Relaxed structures: WC

One point defect at a time was put into strained WC: C vacancy; W vacancy. The perfect cell has 36 atoms. Its lattice was held, and the atoms relaxed.

A neutral C vacancy in WC (P-6m2), under -3% of biaxial strain in the (0001) plane, 36-atom cell, relaxed in PBE (GPAW):
{"group": "R3m", "cell": {"a": 8.509, "c": 17.269}, "sites": [["C", "3a", 0, 0, 0.0269], ["C", "3a", 0, 0, 0.3617], ["C", "3a", 0, 0, 0.5282], ["C", "3a", 0, 0, 0.6947], ["C", "3a", 0, 0, 0.8609], ["C", "18c", 0.0007, 0.3339, 0.6945], ["C", "18c", 0.0044, 0.3368, 0.8611], ["W", "9b", 0.2206, 0.1103, 0.1091], ["W", "9b", 0.2209, 0.1105, 0.2794], ["W", "9b", 0.2218, 0.4437, 0.2779], ["W", "9b", 0.222, 0.4439, 0.1116], ["W", "9b", 0.2221, 0.111, 0.9437], ["W", "9b", 0.2221, 0.4442, 0.4448]]}

A neutral W vacancy in WC (P-6m2), under -3% of biaxial strain in the (0001) plane, 36-atom cell, relaxed in PBE (GPAW):
{"group": "R3m", "cell": {"a": 8.509, "c": 17.269}, "sites": [["C", "9b", 0.1015, 0.5508, 0.5812], ["C", "9b", 0.1026, 0.5513, 0.7525], ["C", "9b", 0.1095, 0.5548, 0.0816], ["C", "9b", 0.1102, 0.5551, 0.917], ["C", "9b", 0.111, 0.222, 0.584], ["C", "9b", 0.111, 0.222, 0.7502], ["W", "3a", 0, 0, 0.1622], ["W", "3a", 0, 0, 0.3325], ["W", "3a", 0, 0, 0.4998], ["W", "3a", 0, 0, 0.6677], ["W", "3a", 0, 0, 0.8385], ["W", "18c", 0.0006, 0.3335, 0.1666], ["W", "18c", 0.0023, 0.33, 0]]}
